Relaxed structures: Ni4In7Sb

Biaxial strain was applied to Ni4In7Sb in the (0001) plane. Positive strain is tensile. Indices refer to the conventional cell of the ordered crystal (R3m). The atoms and the rest of the lattice relaxed, so that the only stress is the imposed one.

Ni4In7Sb (R3m), relaxed in LDA (CP2K):
{"group": "R3m", "cell": {"a": 4.287, "c": 42.369}, "sites": [["In", "3a", 0, 0, 0.0649], ["In", "3a", 0, 0, 0.1874], ["In", "3a", 0, 0, 0.3106], ["In", "3a", 0, 0, 0.4384], ["In", "3a", 0, 0, 0.562], ["In", "3a", 0, 0, 0.812], ["In", "3a", 0, 0, 0.9371], ["Ni", "3a", 0, 0, 0.0014], ["Ni", "3a", 0, 0, 0.2494], ["Ni", "3a", 0, 0, 0.5], ["Ni", "3a", 0, 0, 0.749], ["Sb", "3a", 0, 0, 0.6879]]}

Ni4In7Sb (R3m), -1.2% biaxial strain in the (0001) plane, relaxed in PBE (Quantum ESPRESSO):
{"group": "R3m", "cell": {"a": 4.348, "c": 44.082}, "sites": [["In", "3a", 0, 0, 0.0646], ["In", "3a", 0, 0, 0.1878], ["In", "3a", 0, 0, 0.3104], ["In", "3a", 0, 0, 0.4387], ["In", "3a", 0, 0, 0.5615], ["In", "3a", 0, 0, 0.8117], ["In", "3a", 0, 0, 0.9372], ["Ni", "3a", 0, 0, 0.002], ["Ni", "3a", 0, 0, 0.2495], ["Ni", "3a", 0, 0, 0.4998], ["Ni", "3a", 0, 0, 0.7487], ["Sb", "3a", 0, 0, 0.6881]]}

Ni4In7Sb (R3m), -1.2% biaxial strain in the (0001) plane, relaxed in LDA (CP2K):
{"group": "R3m", "cell": {"a": 4.235, "c": 42.929}, "sites": [["In", "3a", 0, 0, 0.0645], ["In", "3a", 0, 0, 0.1878], ["In", "3a", 0, 0, 0.3102], ["In", "3a", 0, 0, 0.4388], ["In", "3a", 0, 0, 0.5615], ["In", "3a", 0, 0, 0.8117], ["In", "3a", 0, 0, 0.9374], ["Ni", "3a", 0, 0, 0.0015], ["Ni", "3a", 0, 0, 0.2494], ["Ni", "3a", 0, 0, 0.5], ["Ni", "3a", 0, 0, 0.749], ["Sb", "3a", 0, 0, 0.6881]]}

Ni4In7Sb (R3m), +1.2% biaxial strain in the (0001) plane, relaxed in PBE (Quantum ESPRESSO):
{"group": "R3m", "cell": {"a": 4.453, "c": 43.038}, "sites": [["In", "3a", 0, 0, 0.0652], ["In", "3a", 0, 0, 0.1871], ["In", "3a", 0, 0, 0.311], ["In", "3a", 0, 0, 0.438], ["In", "3a", 0, 0, 0.5623], ["In", "3a", 0, 0, 0.8121], ["In", "3a", 0, 0, 0.9367], ["Ni", "3a", 0, 0, 0.0017], ["Ni", "3a", 0, 0, 0.2495], ["Ni", "3a", 0, 0, 0.5], ["Ni", "3a", 0, 0, 0.7487], ["Sb", "3a", 0, 0, 0.6876]]}

Ni4In7Sb (R3m), +1.2% biaxial strain in the (0001) plane, relaxed in LDA (CP2K):
{"group": "R3m", "cell": {"a": 4.338, "c": 41.811}, "sites": [["In", "3a", 0, 0, 0.0633], ["In", "3a", 0, 0, 0.1877], ["In", "3a", 0, 0, 0.4376], ["In", "3a", 0, 0, 0.562], ["In", "3a", 0, 0, 0.6891], ["In", "3a", 0, 0, 0.813], ["In", "3a", 0, 0, 0.9347], ["Ni", "3a", 0, 0, 0.2511], ["Ni", "3a", 0, 0, 0.4999], ["Ni", "3a", 0, 0, 0.7506], ["Ni", "3a", 0, 0, 0.9986], ["Sb", "3a", 0, 0, 0.3125]]}

Ni4In7Sb (R3m), +2.4% biaxial strain in the (0001) plane, relaxed in PBE (Quantum ESPRESSO):
{"group": "R3m", "cell": {"a": 4.506, "c": 42.577}, "sites": [["In", "3a", 0, 0, 0.0636], ["In", "3a", 0, 0, 0.1875], ["In", "3a", 0, 0, 0.4373], ["In", "3a", 0, 0, 0.5623], ["In", "3a", 0, 0, 0.6887], ["In", "3a", 0, 0, 0.8132], ["In", "3a", 0, 0, 0.9345], ["Ni", "3a", 0, 0, 0.2513], ["Ni", "3a", 0, 0, 0.5], ["Ni", "3a", 0, 0, 0.7505], ["Ni", "3a", 0, 0, 0.9984], ["Sb", "3a", 0, 0, 0.3127]]}

Ni4In7Sb (R3m), +2.4% biaxial strain in the (0001) plane, relaxed in LDA (CP2K):
{"group": "R3m", "cell": {"a": 4.39, "c": 41.335}, "sites": [["In", "3a", 0, 0, 0.0658], ["In", "3a", 0, 0, 0.1866], ["In", "3a", 0, 0, 0.3112], ["In", "3a", 0, 0, 0.4376], ["In", "3a", 0, 0, 0.5629], ["In", "3a", 0, 0, 0.8127], ["In", "3a", 0, 0, 0.9363], ["Ni", "3a", 0, 0, 0.0013], ["Ni", "3a", 0, 0, 0.2493], ["Ni", "3a", 0, 0, 0.5001], ["Ni", "3a", 0, 0, 0.749], ["Sb", "3a", 0, 0, 0.6872]]}

Ni4In7Sb (R3m), +2.4% biaxial strain in the (0001) plane, other dimensions held, relaxed in PBE (Quantum ESPRESSO):
{"group": "R3m", "cell": {"a": 4.506, "c": 43.558}, "sites": [["In", "3a", 0, 0, 0.0633], ["In", "3a", 0, 0, 0.1878], ["In", "3a", 0, 0, 0.4377], ["In", "3a", 0, 0, 0.5619], ["In", "3a", 0, 0, 0.689], ["In", "3a", 0, 0, 0.8128], ["In", "3a", 0, 0, 0.9348], ["Ni", "3a", 0, 0, 0.2514], ["Ni", "3a", 0, 0, 0.5], ["Ni", "3a", 0, 0, 0.7505], ["Ni", "3a", 0, 0, 0.9983], ["Sb", "3a", 0, 0, 0.3124]]}

Ni4In7Sb (R3m), +2.4% biaxial strain in the (0001) plane, other dimensions held, relaxed in LDA (CP2K):
{"group": "R3m", "cell": {"a": 4.39, "c": 42.367}, "sites": [["In", "3a", 0, 0, 0.0653], ["In", "3a", 0, 0, 0.1871], ["In", "3a", 0, 0, 0.3109], ["In", "3a", 0, 0, 0.4381], ["In", "3a", 0, 0, 0.5624], ["In", "3a", 0, 0, 0.8123], ["In", "3a", 0, 0, 0.9367], ["Ni", "3a", 0, 0, 0.0014], ["Ni", "3a", 0, 0, 0.2494], ["Ni", "3a", 0, 0, 0.5], ["Ni", "3a", 0, 0, 0.7489], ["Sb", "3a", 0, 0, 0.6876]]}
